Relaxed structures: Ta3Au2

In Ta3Au2, a fraction x of the Au atoms was replaced by Ag. Every composition used one cell of 10 atoms with 4 of these sites, and the atoms and the lattice relaxed.

Ta3Au2 (I4/mmm), relaxed in SOGGA (VASP):
{"group": "I4/mmm", "cell": {"a": 3.356, "c": 15.166}, "sites": [["Au", "4e", 0, 0, 0.2001], ["Ta", "2a", 0, 0, 0], ["Ta", "4e", 0, 0, 0.3978]]}

Ta6AgAu3 (Amm2), relaxed in PBEsol (our DFT code):
{"group": "Amm2", "cell": {"a": 4.752, "b": 4.751, "c": 15.238}, "sites": [["Ag", "2a", 0, 0, 0.7975], ["Au", "2a", 0, 0, 0.2], ["Au", "2b", 0.5, 0, 0.301], ["Au", "2b", 0.5, 0, 0.7005], ["Ta", "2a", 0, 0, 0.3999], ["Ta", "2a", 0, 0, 0.5999], ["Ta", "2a", 0, 0, 0.9989], ["Ta", "2b", 0.5, 0, 0.1022], ["Ta", "2b", 0.5, 0, 0.5006], ["Ta", "2b", 0.5, 0, 0.8995]]}

Ta6AgAu3 (Amm2), relaxed in SOGGA (VASP):
{"group": "Amm2", "cell": {"a": 4.737, "b": 4.737, "c": 15.201}, "sites": [["Ag", "2a", 0, 0, 0.7972], ["Au", "2a", 0, 0, 0.2004], ["Au", "2b", 0.5, 0, 0.3006], ["Au", "2b", 0.5, 0, 0.7008], ["Ta", "2a", 0, 0, 0.3992], ["Ta", "2a", 0, 0, 0.6005], ["Ta", "2a", 0, 0, 0.999], ["Ta", "2b", 0.5, 0, 0.1028], ["Ta", "2b", 0.5, 0, 0.5006], ["Ta", "2b", 0.5, 0, 0.8989]]}

Ta3AgAu (I4mm), relaxed in PBEsol (our DFT code):
{"group": "I4mm", "cell": {"a": 3.357, "c": 15.243}, "sites": [["Ag", "2a", 0, 0, 0.2018], ["Au", "2a", 0, 0, 0.7991], ["Ta", "2a", 0, 0, 0.0004], ["Ta", "2a", 0, 0, 0.3996], ["Ta", "2a", 0, 0, 0.599]]}

Ta3AgAu (I4mm), relaxed in SOGGA (VASP):
{"group": "I4mm", "cell": {"a": 3.347, "c": 15.207}, "sites": [["Ag", "2a", 0, 0, 0.2021], ["Au", "2a", 0, 0, 0.7988], ["Ta", "2a", 0, 0, 0.0004], ["Ta", "2a", 0, 0, 0.399], ["Ta", "2a", 0, 0, 0.5996]]}

Ta6Ag3Au (Amm2), relaxed in PBEsol (our DFT code):
{"group": "Amm2", "cell": {"a": 4.735, "b": 4.735, "c": 15.31}, "sites": [["Ag", "2a", 0, 0, 0.2024], ["Ag", "2b", 0.5, 0, 0.2967], ["Ag", "2b", 0.5, 0, 0.7021], ["Au", "2a", 0, 0, 0.7997], ["Ta", "2a", 0, 0, 0.001], ["Ta", "2a", 0, 0, 0.4007], ["Ta", "2a", 0, 0, 0.5997], ["Ta", "2b", 0.5, 0, 0.0971], ["Ta", "2b", 0.5, 0, 0.4994], ["Ta", "2b", 0.5, 0, 0.9012]]}

Ta6Ag3Au (Amm2), relaxed in SOGGA (VASP):
{"group": "Amm2", "cell": {"a": 4.723, "b": 4.723, "c": 15.265}, "sites": [["Ag", "2a", 0, 0, 0.2026], ["Ag", "2b", 0.5, 0, 0.2965], ["Ag", "2b", 0.5, 0, 0.7024], ["Au", "2a", 0, 0, 0.7993], ["Ta", "2a", 0, 0, 0.001], ["Ta", "2a", 0, 0, 0.4002], ["Ta", "2a", 0, 0, 0.6002], ["Ta", "2b", 0.5, 0, 0.0977], ["Ta", "2b", 0.5, 0, 0.4995], ["Ta", "2b", 0.5, 0, 0.9007]]}

Ta3Ag2 (started in Fmmm), relaxed in PBEsol (our DFT code):
{"group": "I4/mmm", "cell": {"a": 3.343, "c": 15.355}, "sites": [["Ag", "4e", 0, 0, 0.2027], ["Ta", "2a", 0, 0, 0], ["Ta", "4e", 0, 0, 0.4021]]}

Ta3Ag2 (started in Fmmm), relaxed in SOGGA (VASP):
{"group": "I4/mmm", "cell": {"a": 3.335, "c": 15.306}, "sites": [["Ag", "4e", 0, 0, 0.2029], ["Ta", "2a", 0, 0, 0], ["Ta", "4e", 0, 0, 0.4016]]}
